Relaxed structures: KLiTa2O6

One point defect at a time was put into KLiTa2O6: Li-on-Ta antisite (site 1 of 2); O interstitial; K interstitial. The perfect cell has 30 atoms. Its lattice was held, and the atoms relaxed.

A neutral Li-on-Ta antisite (site 1 of 2) in KLiTa2O6 (R3), 30-atom cell, spin-polarized, relaxed in PBEsol (VASP):
30
Lattice="-5.5425 0 0 -2.7712 4.7999 0 0 0 -13.8906" pbc="T T T"
Li 0 0 -13.373
Li -2.771 1.6 -13.045
O -4.893 1.686 -12.502
O -7.178 3.394 -12.502
O -4.556 4.519 -12.502
Ta -5.542 3.2 -11.595
K 0 0 -10.428
O -6.799 2.291 -10.139
O -4.128 2.566 -10.139
O -5.701 4.742 -10.139
Ta -2.771 1.6 -9.204
Li -5.542 3.2 -8.757
O -1.554 0.526 -7.931
O -4.31 1.083 -7.931
O -2.45 3.191 -7.931
Ta 0 0 -6.972
K -2.771 1.6 -5.817
O -5.725 1.554 -5.601
O -4.026 3.865 -5.601
O -6.876 4.181 -5.601
Ta -5.542 3.2 -4.639
Li 0 0 -4.14
O -4.433 2.005 -3.371
O -7.132 2.837 -3.371
O -5.063 4.758 -3.371
Ta -2.771 1.6 -2.529
K -5.542 3.2 -0.994
O -3.787 0.829 -0.942
O -1.595 1.106 -0.942
O -2.931 2.865 -0.942

A neutral O interstitial in KLiTa2O6 (R3), 30-atom cell, relaxed in PBEsol (VASP):
31
Lattice="-5.5425 0 0 -2.7712 4.7999 0 0 0 -13.8906" pbc="T T T"
Li -3.152 1.914 -13.338
O -6.74 3.965 -12.925
O -5.044 1.604 -12.667
O -4.073 4.165 -12.64
O -1.762 2.845 -12.156
Ta -5.403 3.126 -11.526
O -2.756 0.012 -10.414
K -8.158 4.745 -10.435
O -3.958 2.522 -10.303
O -6.519 2.279 -9.941
Ta -2.61 1.54 -9.238
Li -5.114 2.854 -8.604
O -4.303 1 -8.113
O -1.589 0.454 -7.959
O -2.613 3.146 -7.97
Ta -8.271 4.786 -6.993
K -2.747 1.594 -5.792
O -5.635 1.679 -5.799
O -6.886 4.197 -5.683
O -3.993 3.988 -5.57
Ta -5.523 3.207 -4.668
Li -2.666 4.328 -4.1
O -7.101 2.725 -3.468
O -2.566 0.067 -3.409
O -4.304 2.282 -3.414
Ta -2.801 1.641 -2.383
K -5.561 3.285 -1.242
O -4.074 0.832 -1.088
O -1.371 1.037 -1.058
O -2.88 3.271 -1.076
Ta -0.074 0.109 -0.063

A neutral K interstitial in KLiTa2O6 (R3), 30-atom cell, relaxed in PBEsol (VASP):
31
Lattice="-5.5425 0 0 -2.7712 4.7999 0 0 0 -13.8906" pbc="T T T"
Ta -2.884 4.718 -13.609
Li -2.892 0.72 -13.107
O -5.671 1.576 -12.536
O -6.998 4.037 -12.476
O -4.335 4.056 -12.476
Ta -5.655 3.096 -11.361
O -4.259 2.303 -10.217
O -1.479 2.353 -10.163
K -2.933 4.747 -10.242
O -5.653 4.653 -10.072
Ta -2.91 1.526 -9.091
Li -6.363 3.525 -8.519
O -4.176 0.669 -7.853
O -1.428 0.795 -7.906
O -2.769 3.153 -7.912
Ta -2.917 4.75 -6.798
K -2.696 1.658 -5.792
O -4.253 3.947 -5.568
O -5.587 1.505 -5.527
O -7.049 3.994 -5.507
Li -4.262 0.738 -4.4
Ta -5.659 3.144 -4.445
O -4.297 2.275 -3.262
O -5.716 4.744 -3.266
O -1.512 2.318 -3.244
K -3.088 4.622 -3.048
Ta -2.876 1.55 -2.047
O -4.259 0.723 -0.881
O -1.549 0.71 -0.879
K -5.675 3.071 -0.943
O -2.906 3.123 -0.889
